Computed properties of PdAuIn (I4mm)

The starting structure is a calculated one from the Alexandria database (agm001837811).

VASP relaxed the cell in r2SCAN, with PBE PAW potentials (Pd, In_d, Au), a 450 eV cutoff, Gaussian smearing of 0.1 eV. That geometry also served for the hybrid HSE06 (VASP). A copy was also relaxed with PBEsol (VASP) and the machine-learned potential PET-OMAD-S.

Computing times, on virtual CPUs of a shared Intel Xeon server
Method | k-points | One run
r2SCAN (VASP) | 11×11×11 | not given
r2SCAN (GPAW) | 11×11×11 | 4.7 min on 2 CPUs
PBEsol (VASP) | 11×11×11 | not given
r2SCAN+rVV10 (VASP) | 11×11×11 | not given
r2SCAN-L (VASP) | 11×11×11 | not given
HSE06 (VASP) | 10×10×10 | not given
PET-OMAD-S | n/a | under 1 s on 1 CPU
One run is the wall time to compute the 3-atom cell from scratch, at fixed geometry with those k-points, plus any analysis of its bands, orbitals and charges, which differs between methods. HSE06 (VASP) takes its exact exchange from every second k-point along each axis.

A machine-learned potential finds that this structure, once disturbed, distorts and gains at least 10 meV per atom. The Fermi velocity is from interpolated bands, which at times puts it 10 to 20% too low. HSE06 tends to make a metal's bands too wide and its moments too large, so a GGA is often nearer to measurement. The density of states is a broadened average over interpolated bands, and can be 20% or more from the value at the Fermi level itself. The k-mesh alone can make changes of about 3% in the density of states, so its trend here is hardly resolved.

The crystal is tetragonal (I4mm). Its primitive cell in POSCAR format:
PdAuIn
1.0
0 2.4537 -2.4537
0 2.4537 2.4537
4.4154 -2.4537 0
Pd In Au
1 1 1
Direct
0.0001 0.0001 0.0002
0.3435 0.3435 0.687
0.6718 0.6718 0.3436

Property | Method and value
Formation energy (eV/atom) | r2SCAN gives −0.353, PBEsol gives −0.325, PET-OMAD-S gives −0.322
Volume per atom (Å³) | r2SCAN gives 17.72, PBEsol gives 17.24, PET-OMAD-S gives 17.22
Density of states at E_F (states/eV per atom) | r2SCAN gives 0.34, HSE06 gives 0.27, PBEsol gives 0.35
Mean Fermi velocity (10⁵ m/s) | r2SCAN gives 11.1, HSE06 gives 13.6, PBEsol gives 10.5

It has no band gap in r2SCAN. It has none in HSE06 either.

At 0 K, PET-OMAD-S finds almost no stiffness against one strain.